Relaxed structures: W2S3Se

In a sheet of W2S3Se, every W atom was replaced by Nb, Mo or Re. Each began in the structure of W2S3Se, and the atoms and the in-plane lattice relaxed within its symmetry.

A sheet of Nb2S3Se, relaxed in LDA (VASP):
6
Lattice="3.3118 0 0 0 5.7378 0 0 0 16.2977" pbc="T T F"
S 0 3.813 6.504
S 1.656 0.966 6.576
Nb 1.656 2.914 8.066
Nb 0 5.696 8.056
S 0 3.822 9.621
Se 1.656 0.96 9.771

A sheet of Re2S3Se, unstable to distortion according to a learned potential, relaxed in LDA (VASP):
6
Lattice="3.0152 0 0 0 5.6742 0 0 0 16.23" pbc="T T F"
S 0 3.746 6.329
S 1.508 1.009 6.684
Re 1.508 3.044 8.032
Re 0 5.384 8.028
Se 1.508 1.016 9.585
S 0 3.77 9.74

A sheet of Re2S3Se, held on the lattice of W2S3Se, relaxed in LDA (VASP):
6
Lattice="3.1608 0 0 0 5.4687 0 0 0 16.2958" pbc="T T F"
S 0 3.586 6.369
S 1.58 0.965 6.692
Re 1.58 2.959 8.06
Re 0 5.229 8.059
Se 1.58 0.969 9.637
S 0 3.609 9.764
